Orthorhombic RuCrP2 from first principles

The starting structure is a calculated one, made by putting other elements into a structure from the Materials Project or the Crystallography Open Database and relaxing it with the learned potential PET-OMat.

Method
We optimised the atoms and lattice with plane-wave r2SCAN in our DFT code, keeping the symmetry. For comparison we relaxed it with PBEsol (our DFT code), the machine-learned potential SevenNet-l3i5 and the hybrid HISS (our DFT code).

Computing times, on virtual CPUs of a shared AMD EPYC server
Method | k-points | One run
r2SCAN (our DFT code) | 12×6×7 | 90 s on 1 CPU
r2SCAN (VASP) | 12×6×7 | not given
PBEsol (our DFT code) | 12×6×7 | 59 s on 1 CPU
TASK (VASP) | 12×6×7 | not given
r2SCAN (our DFT code, second run) | 12×6×7 | 49 s on 1 CPU
HISS (our DFT code) | 11×6×7 | 72 s on 6 CPUs
HSE06 (our DFT code) | 11×6×7 | 76 s on 6 CPUs
SevenNet-l3i5 | n/a | under 1 s on 1 CPU
PBEsol+DMFT (w2dynamics) | 12×6×6 | not given
One run is the wall time to compute the 8-atom cell from scratch, at fixed geometry with those k-points, plus any analysis of its bands, orbitals and charges, which differs between methods. DMFT's k-points and times are for primitive cells, which can have fewer atoms, and one run covers its bands and all the iterations of its loop.

The properties listed below are for a state with no moment on Cr. The formation energy's elemental references include orthorhombic P. HISS tends to make a metal's bands too wide and its moments too large, so a GGA is often nearer to measurement. HISS is a doubly range-separated hybrid on PBE, with exact exchange only at middle range. The density of states is a broadened average over interpolated bands, and can be 20% or more from the value at the Fermi level itself.

Structure
{"space_group": "Pmc21 (No. 26)", "abc_angstrom": [3.04, 6.102, 5.448], "angles": [90, 90, 90], "sites": [["P", "2a", 0, 0.697, 0.1816], ["P", "2b", 0.5, 0.1757, 0.3029], ["Cr", "2a", 0, 0.0406, 0.9953], ["Ru", "2b", 0.5, 0.5597, 0.4965]]}

Properties
Method | Formation energy (eV/atom) | Bulk modulus (GPa) | Density of states within 0.4 eV of E_F (states/eV per atom) | Shear modulus (GPa)
r2SCAN | −0.499 | n/a | 0.76 | n/a
PBEsol | −0.635 | 226 | 0.79 | 118
SevenNet-l3i5 | −0.614 | 200 | n/a | 88
HISS | n/a | 228 | 0.26 | 146

Stability
At 0 K, PBEsol finds no imaginary vibration at the zone centre.